Relaxed structures: CaNiCuSi2

In CaNiCuSi2, every Ni atom was replaced by Ru, Ir or Au. Each began in the structure of CaNiCuSi2, and the atoms and the lattice relaxed within its symmetry.

CaNiCuSi2 (I-4m2), relaxed in LDA (VASP):
{"group": "I-4m2", "cell": {"a": 3.956, "c": 9.532}, "sites": [["Ca", "2a", 0, 0, 0], ["Cu", "2c", 0, 0.5, 0.25], ["Ni", "2d", 0, 0.5, 0.75], ["Si", "4e", 0, 0, 0.3737]]}

CaNiCuSi2 (I-4m2), relaxed in SOGGA11 (VASP):
{"group": "I-4m2", "cell": {"a": 4.146, "c": 9.918}, "sites": [["Ca", "2a", 0, 0, 0], ["Cu", "2c", 0, 0.5, 0.25], ["Ni", "2d", 0, 0.5, 0.75], ["Si", "4e", 0, 0, 0.375]]}

CaNiCuSi2 (I-4m2), relaxed in SCAN (GPAW):
{"group": "I-4m2", "cell": {"a": 4.006, "c": 9.606}, "sites": [["Ca", "2a", 0, 0, 0], ["Cu", "2c", 0, 0.5, 0.25], ["Ni", "2d", 0, 0.5, 0.75], ["Si", "4e", 0, 0, 0.3726]]}

CaNiCuSi2 (I-4m2), relaxed in HSE06 (our DFT code):
{"group": "I-4m2", "cell": {"a": 4.051, "c": 9.563}, "sites": [["Ca", "2a", 0, 0, 0], ["Cu", "2c", 0, 0.5, 0.25], ["Ni", "2d", 0, 0.5, 0.75], ["Si", "4e", 0, 0, 0.3729]]}

CaRuCuSi2 (I-4m2), relaxed in LDA (VASP):
{"group": "I-4m2", "cell": {"a": 3.956, "c": 10.027}, "sites": [["Ca", "2a", 0, 0, 0], ["Cu", "2c", 0, 0.5, 0.25], ["Ru", "2d", 0, 0.5, 0.75], ["Si", "4e", 0, 0, 0.3778]]}

CaRuCuSi2 (I-4m2), relaxed in SOGGA11 (VASP):
{"group": "I-4m2", "cell": {"a": 4.091, "c": 10.314}, "sites": [["Ca", "2a", 0, 0, 0], ["Cu", "2c", 0, 0.5, 0.25], ["Ru", "2d", 0, 0.5, 0.75], ["Si", "4e", 0, 0, 0.3743]]}

CaRuCuSi2 (I-4m2), relaxed in SCAN (GPAW):
{"group": "I-4m2", "cell": {"a": 4.005, "c": 10.074}, "sites": [["Ca", "2a", 0, 0, 0], ["Cu", "2c", 0, 0.5, 0.25], ["Ru", "2d", 0, 0.5, 0.75], ["Si", "4e", 0, 0, 0.3766]]}

CaRuCuSi2 (I-4m2), relaxed in HSE06 (our DFT code):
{"group": "I-4m2", "cell": {"a": 4.023, "c": 10.083}, "sites": [["Ca", "2a", 0, 0, 0], ["Cu", "2c", 0, 0.5, 0.25], ["Ru", "2d", 0, 0.5, 0.75], ["Si", "4e", 0, 0, 0.376]]}

CaIrCuSi2 (I-4m2), relaxed in PBEsol (our DFT code):
{"group": "I-4m2", "cell": {"a": 4.027, "c": 9.949}, "sites": [["Ca", "2a", 0, 0, 0], ["Cu", "2c", 0, 0.5, 0.25], ["Ir", "2d", 0, 0.5, 0.75], ["Si", "4e", 0, 0, 0.3777]]}

CaIrCuSi2 (I-4m2), relaxed in LDA (VASP):
{"group": "I-4m2", "cell": {"a": 4.0, "c": 9.897}, "sites": [["Ca", "2a", 0, 0, 0], ["Cu", "2c", 0, 0.5, 0.25], ["Ir", "2d", 0, 0.5, 0.75], ["Si", "4e", 0, 0, 0.3783]]}

CaIrCuSi2 (I-4m2), relaxed in SOGGA11 (VASP):
{"group": "I-4m2", "cell": {"a": 4.135, "c": 10.111}, "sites": [["Ca", "2a", 0, 0, 0], ["Cu", "2c", 0, 0.5, 0.25], ["Ir", "2d", 0, 0.5, 0.75], ["Si", "4e", 0, 0, 0.3754]]}

CaIrCuSi2 (I-4m2), relaxed in SCAN (GPAW):
{"group": "I-4m2", "cell": {"a": 4.049, "c": 9.869}, "sites": [["Ca", "2a", 0, 0, 0], ["Cu", "2c", 0, 0.5, 0.25], ["Ir", "2d", 0, 0.5, 0.75], ["Si", "4e", 0, 0, 0.3763]]}

CaIrCuSi2 (I-4m2), relaxed in HSE06 (our DFT code):
{"group": "I-4m2", "cell": {"a": 4.079, "c": 9.907}, "sites": [["Ca", "2a", 0, 0, 0], ["Cu", "2c", 0, 0.5, 0.25], ["Ir", "2d", 0, 0.5, 0.75], ["Si", "4e", 0, 0, 0.3755]]}

CaAuCuSi2 (I-4m2), relaxed in PBEsol (our DFT code):
{"group": "I-4m2", "cell": {"a": 4.127, "c": 10.051}, "sites": [["Au", "2d", 0, 0.5, 0.75], ["Ca", "2a", 0, 0, 0], ["Cu", "2c", 0, 0.5, 0.25], ["Si", "4e", 0, 0, 0.3844]]}

CaAuCuSi2 (I-4m2), relaxed in LDA (VASP):
{"group": "I-4m2", "cell": {"a": 4.088, "c": 10.001}, "sites": [["Au", "2d", 0, 0.5, 0.75], ["Ca", "2a", 0, 0, 0], ["Cu", "2c", 0, 0.5, 0.25], ["Si", "4e", 0, 0, 0.3846]]}

CaAuCuSi2 (I-4m2), relaxed in SOGGA11 (VASP):
{"group": "I-4m2", "cell": {"a": 4.253, "c": 10.189}, "sites": [["Au", "2d", 0, 0.5, 0.75], ["Ca", "2a", 0, 0, 0], ["Cu", "2c", 0, 0.5, 0.25], ["Si", "4e", 0, 0, 0.3832]]}

CaAuCuSi2 (I-4m2), relaxed in SCAN (GPAW):
{"group": "I-4m2", "cell": {"a": 4.159, "c": 9.958}, "sites": [["Au", "2d", 0, 0.5, 0.75], ["Ca", "2a", 0, 0, 0], ["Cu", "2c", 0, 0.5, 0.25], ["Si", "4e", 0, 0, 0.383]]}

CaAuCuSi2 (I-4m2), relaxed in HSE06 (our DFT code):
{"group": "I-4m2", "cell": {"a": 4.165, "c": 10.142}, "sites": [["Au", "2d", 0, 0.5, 0.75], ["Ca", "2a", 0, 0, 0], ["Cu", "2c", 0, 0.5, 0.25], ["Si", "4e", 0, 0, 0.3862]]}

CaAuCuSi2 (I-4m2), held on the lattice of CaNiCuSi2, relaxed in r2SCAN (our DFT code):
{"group": "I-4m2", "cell": {"a": 4.014, "c": 9.662}, "sites": [["Au", "2d", 0, 0.5, 0.75], ["Ca", "2a", 0, 0, 0], ["Cu", "2c", 0, 0.5, 0.25], ["Si", "4e", 0, 0, 0.3851]]}

CaAuCuSi2 (I-4m2), held on the lattice of CaNiCuSi2, relaxed in PBEsol (our DFT code):
{"group": "I-4m2", "cell": {"a": 3.989, "c": 9.617}, "sites": [["Au", "2d", 0, 0.5, 0.75], ["Ca", "2a", 0, 0, 0], ["Cu", "2c", 0, 0.5, 0.25], ["Si", "4e", 0, 0, 0.385]]}

CaAuCuSi2 (I-4m2), held on the lattice of CaNiCuSi2, relaxed in LDA (VASP):
{"group": "I-4m2", "cell": {"a": 3.956, "c": 9.532}, "sites": [["Au", "2d", 0, 0.5, 0.75], ["Ca", "2a", 0, 0, 0], ["Cu", "2c", 0, 0.5, 0.25], ["Si", "4e", 0, 0, 0.3851]]}

CaAuCuSi2 (I-4m2), held on the lattice of CaNiCuSi2, relaxed in SOGGA11 (VASP):
{"group": "I-4m2", "cell": {"a": 4.145, "c": 9.919}, "sites": [["Au", "2d", 0, 0.5, 0.75], ["Ca", "2a", 0, 0, 0], ["Cu", "2c", 0, 0.5, 0.25], ["Si", "4e", 0, 0, 0.3842]]}

CaAuCuSi2 (I-4m2), held on the lattice of CaNiCuSi2, relaxed in SCAN (GPAW):
{"group": "I-4m2", "cell": {"a": 4.006, "c": 9.606}, "sites": [["Au", "2d", 0, 0.5, 0.75], ["Ca", "2a", 0, 0, 0], ["Cu", "2c", 0, 0.5, 0.25], ["Si", "4e", 0, 0, 0.3843]]}

CaAuCuSi2 (I-4m2), held on the lattice of CaNiCuSi2, relaxed in HSE06 (our DFT code):
{"group": "I-4m2", "cell": {"a": 4.051, "c": 9.565}, "sites": [["Au", "2d", 0, 0.5, 0.75], ["Ca", "2a", 0, 0, 0], ["Cu", "2c", 0, 0.5, 0.25], ["Si", "4e", 0, 0, 0.3847]]}
